Computed properties of Hf3TiS5Se3 (Cm)

The starting structure is that of HfS2 (P-3m1), with 3/8 of the S replaced by Se and 1/4 of the Hf replaced by Ti in one ordered arrangement.

The geometry is from rVV10 (our DFT code, 420 eV cutoff) under symmetry constraints. Single-point runs followed with the hybrid HSE06+D3(BJ) (VASP). Values from the machine-learned potential PET-MAD-S 1.6+D3(BJ) follow a separate relaxation.

Computing times, on virtual CPUs of a shared AMD EPYC server
Method | k-points | One run
rVV10 (our DFT code) | 4×4×4 | 82 s on 1 CPU
r2SCAN+D3(BJ) (VASP) | 4×4×4 | not given
mBEEF (VASP) | 4×4×4 | not given
HSE06+D3(BJ) (VASP) | 3×3×3 | not given
HSEsol (VASP) | 3×3×3 | not given
PET-MAD-S 1.6+D3(BJ) | n/a | under 1 s on 1 CPU
One run is the wall time to compute the 12-atom cell from scratch, at fixed geometry with those k-points, plus any analysis of its bands, orbitals and charges, which differs between methods. Semilocal runs correct the energies, forces and stresses of HSE06+D3(BJ) (VASP) and HSEsol (VASP) for a coarse k-mesh, and a single run's time leaves them out.

The formation energy's elemental references include the S8 molecule. The HSE06+D3(BJ) k-mesh is coarse, which can put its gap about 0.05 eV off. The geometry comes from the rVV10 functional, which tends to make lattice constants too large, by up to about 3%.

The crystal is monoclinic, Cm (No. 8), with a = 12.690 Å, b = 7.332 Å, c = 5.968 Å, β = 90.1°. Its sites are S 4b (0.0813, 0.243, 0.245), 2a (0.3335, 0, 0.252), 2a (0.1639, 0, 0.768), 2a (0.8401, 0, 0.239); Ti 2a (0.9973, 0, 0.004); Se 4b (0.4197, 0.257, 0.739), 2a (0.6661, 0, 0.732); Hf 4b (0.2480, 0.246, 0.010), 2a (0.5012, 0, 0.018). Ti has 4 S at 2.44 to 2.54 and 2 Se at 2.58 Å.

At 0 K, rVV10 finds a vibration that is very soft or unstable.

Property | rVV10 | HSE06+D3(BJ) | PET-MAD-S 1.6+D3(BJ)
Band gap (eV) | 0.38 | 1.14 | n/a
Formation energy (eV/atom) | −1.468 | n/a | −1.686
Volume per atom (Å³) | 23.14 | n/a | 22.42
Bulk modulus (GPa) | n/a | n/a | 36
Harmonic-mean electron mass (m_e) | 0.654 | 0.660 | n/a
Harmonic-mean hole mass (m_e) | 0.35 | 0.33 | n/a

In rVV10 the gap is indirect; the valence edge is mainly Se p and S p; the conduction edge is mainly Ti d and Hf d.